Monoclinic Mg3Cu6Al2Ga from first principles

This crystal was built from MgPd2Ga (P4/mmm) by replacing Pd by Cu, then replacing 66.7% of the Ga by Al in an ordered pattern.

The geometry is from PBEsol (our DFT code, 420 eV cutoff) under symmetry constraints. Values from the machine-learned potential PET-OMAD-S and optPBE-vdW (VASP) follow a separate relaxation.

Computing times, on virtual CPUs of a shared AMD EPYC server
Method | k-points | One run
PBEsol (our DFT code) | 6×6×5 | 54 s on 1 CPU
optPBE-vdW (VASP) | 6×6×5 | not given
r2SCAN (our DFT code) | 6×6×5 | 54 s on 1 CPU
PET-OMAD-S | n/a | under 1 s on 1 CPU
One run is the wall time to compute the 12-atom cell from scratch, at fixed geometry with those k-points, plus any analysis of its bands, orbitals and charges, which differs between methods.

optPBE-vdW is a nonlocal van der Waals functional whose exchange was fitted to molecular dimers. The density of states is a broadened average over interpolated bands, and can be 20% or more from the value at the Fermi level itself.

data_Mg3Cu6Al2Ga
_symmetry_space_group_name_H-M 'C2/m'
_symmetry_Int_Tables_number 12
_cell_length_a 8.615
_cell_length_b 5.923
_cell_length_c 6.72
_cell_angle_alpha 90
_cell_angle_beta 105.48
_cell_angle_gamma 90
loop_
_atom_site_label
_atom_site_fract_x
_atom_site_fract_y
_atom_site_fract_z
Mg1 0 0 0
Mg2 0.341 0 0.3322
Al1 0.1574 0 0.6621
Ga1 0 0.5 0
Cu1 0.25 0.25 0
Cu2 0.0939 0.2512 0.3324

At 0 K, PBEsol finds no imaginary vibration at the zone centre. Its PBEsol energy of mixing from MgCu2Ga and MgCu2Al in the P4/mmm structure is +5 meV/atom.

Property | Method and value
Formation energy (eV/atom) | PBEsol gives −0.131, PET-OMAD-S gives −0.135, optPBE-vdW gives −0.148
Volume per atom (Å³) | PBEsol gives 13.77, PET-OMAD-S gives 13.81, optPBE-vdW gives 14.54
Bulk modulus (GPa) | PBEsol gives 100, PET-OMAD-S gives 91
Density of states within 0.4 eV of E_F (states/eV per atom) | PBEsol gives 0.25, optPBE-vdW gives 0.27
Shear modulus (GPa) | PBEsol gives 45, PET-OMAD-S gives 34
Debye temperature from elasticity (K) | PBEsol gives 386, PET-OMAD-S gives 339

It has no band gap in PBEsol.